Orthorhombic CsNa5As2 from first principles

This crystal was modelled from RbNa5As2 (Immm) by replacing Rb by Cs.

VASP relaxed the cell in PBEsol, with PBE PAW potentials (Na_pv, As, Cs_sv), a 450 eV cutoff, Gaussian smearing of 0.02 eV. A copy was also relaxed with the hybrid HSE06 (VASP), the machine-learned potential MACE-MPA-0 and r2SCAN (GPAW).

Computing times, on virtual CPUs of a shared Intel Xeon server
Method | k-points | One run
PBEsol (VASP) | 6×6×6 | not given
r2SCAN (GPAW) | 6×6×6 | 3.9 min on 8 CPUs
HSE06 (VASP) | 3×3×3 | not given
r2SCAN0 (VASP) | 3×3×3 | not given
MACE-MPA-0 | n/a | under 1 s on 1 CPU
One run is the wall time to compute the 8-atom cell from scratch, at fixed geometry with those k-points, plus any analysis of its bands, orbitals and charges, which differs between methods. Semilocal runs correct the energies, forces and stresses of HSE06 (VASP) and r2SCAN0 (VASP) for a coarse k-mesh, and a single run's time leaves them out.

The HSE06 k-mesh is coarse, which can put its gap about 0.1 eV off.

The crystal is orthorhombic (Immm). Its primitive cell in POSCAR format:
CsNa5As2
1.0
2.5005 5.8218 4.4385
-2.5005 5.8218 -4.4385
-2.5005 -5.8218 4.4385
Na As Cs
5 2 1
Direct
0.5 0 0.5
0.4823 0.3056 0.1767
0.5177 0.6944 0.8233
0.1289 0.3056 0.8233
0.8711 0.6944 0.1767
0.2578 0.7578 0.5
0.7422 0.2422 0.5
0 0 0

Property | PBEsol | HSE06 | MACE-MPA-0 | r2SCAN
Band gap (eV) | 0.00 | 0.49 | n/a | 0.31
Formation energy (eV/atom) | −0.361 | −0.439 | −0.375 | −0.505
Volume per atom (Å³) | 32.31 | 33.10 | 33.66 | 33.24
Bulk modulus (GPa) | 15 | n/a | 16 | 16
Harmonic-mean electron mass (m_e) | n/a | 0.118 | n/a | 0.111
Shear modulus (GPa) | 7 | n/a | 6 | 6
Debye temperature from elasticity (K) | 168 | n/a | 159 | 167
Highest TO phonon at Γ (cm⁻¹) | 236 | n/a | 246 | 239

It has no band gap in PBEsol.

At 0 K, PBEsol finds no imaginary vibration at the zone centre, though local-orbital LDA in the program SIESTA finds almost no stiffness against one strain.